Relaxed structures: CsY5S8

Biaxial strain was applied to CsY5S8 in the (001) plane. Positive strain is tensile. The atoms and the rest of the lattice relaxed, so that the only stress is the imposed one.

CsY5S8 (C2/m), -1.2% biaxial strain in the (001) plane, relaxed in r2SCAN (VASP):
{"group": "C2/m", "cell": {"a": 20.149, "b": 3.952, "c": 9.801, "beta": 103.96}, "sites": [["Cs", "2a", 0, 0, 0], ["S", "4i", 0.0787, 0, 0.6448], ["S", "4i", 0.0822, 0.5, 0.3137], ["S", "4i", 0.1697, 0.5, 0.9924], ["S", "4i", 0.2287, 0.5, 0.6462], ["Y", "2d", 0, 0.5, 0.5], ["Y", "4i", 0.1566, 0, 0.4508], ["Y", "4i", 0.2026, 0, 0.8396]]}

CsY5S8 (C2/m), -1.2% biaxial strain in the (001) plane, relaxed in PBEsol (VASP):
{"group": "C2/m", "cell": {"a": 19.942, "b": 3.904, "c": 9.62, "beta": 103.53}, "sites": [["Cs", "2a", 0, 0, 0], ["S", "4i", 0.0784, 0, 0.6466], ["S", "4i", 0.0817, 0.5, 0.3102], ["S", "4i", 0.1693, 0.5, 0.996], ["S", "4i", 0.2271, 0.5, 0.6448], ["Y", "2d", 0, 0.5, 0.5], ["Y", "4i", 0.1564, 0, 0.4493], ["Y", "4i", 0.2023, 0, 0.8401]]}

CsY5S8 (C2/m), -2.4% biaxial strain in the (001) plane, relaxed in r2SCAN (VASP):
{"group": "C2/m", "cell": {"a": 19.904, "b": 3.904, "c": 9.883, "beta": 103.78}, "sites": [["Cs", "2a", 0, 0, 0], ["S", "4i", 0.0786, 0, 0.6463], ["S", "4i", 0.0823, 0.5, 0.3141], ["S", "4i", 0.1684, 0.5, 0.9919], ["S", "4i", 0.2292, 0.5, 0.6476], ["Y", "2d", 0, 0.5, 0.5], ["Y", "4i", 0.1567, 0, 0.4532], ["Y", "4i", 0.2031, 0, 0.8397]]}

CsY5S8 (C2/m), -2.4% biaxial strain in the (001) plane, relaxed in PBEsol (VASP):
{"group": "C2/m", "cell": {"a": 19.7, "b": 3.857, "c": 9.711, "beta": 103.37}, "sites": [["Cs", "2a", 0, 0, 0], ["S", "4i", 0.0783, 0, 0.6482], ["S", "4i", 0.0819, 0.5, 0.3107], ["S", "4i", 0.1679, 0.5, 0.995], ["S", "4i", 0.2277, 0.5, 0.6464], ["Y", "2d", 0, 0.5, 0.5], ["Y", "4i", 0.1566, 0, 0.4519], ["Y", "4i", 0.2029, 0, 0.8401]]}

CsY5S8 (C2/m), -3.6% biaxial strain in the (001) plane, relaxed in r2SCAN (VASP):
{"group": "C2/m", "cell": {"a": 19.66, "b": 3.856, "c": 9.967, "beta": 103.62}, "sites": [["Cs", "2a", 0, 0, 0], ["S", "4i", 0.0784, 0, 0.6478], ["S", "4i", 0.0825, 0.5, 0.3147], ["S", "4i", 0.1671, 0.5, 0.9912], ["S", "4i", 0.2298, 0.5, 0.6491], ["Y", "2d", 0, 0.5, 0.5], ["Y", "4i", 0.1569, 0, 0.4555], ["Y", "4i", 0.2036, 0, 0.8398]]}

CsY5S8 (C2/m), -3.6% biaxial strain in the (001) plane, relaxed in PBEsol (VASP):
{"group": "C2/m", "cell": {"a": 19.458, "b": 3.809, "c": 9.804, "beta": 103.25}, "sites": [["Cs", "2a", 0, 0, 0], ["S", "4i", 0.0781, 0, 0.6498], ["S", "4i", 0.082, 0.5, 0.3114], ["S", "4i", 0.1665, 0.5, 0.9941], ["S", "4i", 0.2284, 0.5, 0.648], ["Y", "2d", 0, 0.5, 0.5], ["Y", "4i", 0.1568, 0, 0.4545], ["Y", "4i", 0.2035, 0, 0.8403]]}

CsY5S8 (C2/m), -3.6% biaxial strain in the (001) plane, other dimensions held, relaxed in r2SCAN (VASP):
{"group": "C2/m", "cell": {"a": 19.661, "b": 3.856, "c": 9.701, "beta": 103.68}, "sites": [["Cs", "2a", 0, 0, 0], ["S", "4i", 0.0779, 0, 0.6493], ["S", "4i", 0.0814, 0.5, 0.3087], ["S", "4i", 0.1667, 0.5, 0.997], ["S", "4i", 0.2284, 0.5, 0.648], ["Y", "2d", 0, 0.5, 0.5], ["Y", "4i", 0.1564, 0, 0.451], ["Y", "4i", 0.2022, 0, 0.8414]]}

CsY5S8 (C2/m), -3.6% biaxial strain in the (001) plane, other dimensions held, relaxed in PBEsol (VASP):
{"group": "C2/m", "cell": {"a": 19.459, "b": 3.809, "c": 9.511, "beta": 103.21}, "sites": [["Cs", "2a", 0, 0, 0], ["S", "4i", 0.0774, 0, 0.6516], ["S", "4i", 0.0809, 0.5, 0.3048], ["S", "4i", 0.1663, 0.5, 0.0015], ["S", "4i", 0.2268, 0.5, 0.6467], ["Y", "2d", 0, 0.5, 0.5], ["Y", "4i", 0.1562, 0, 0.4493], ["Y", "4i", 0.2017, 0, 0.8422]]}
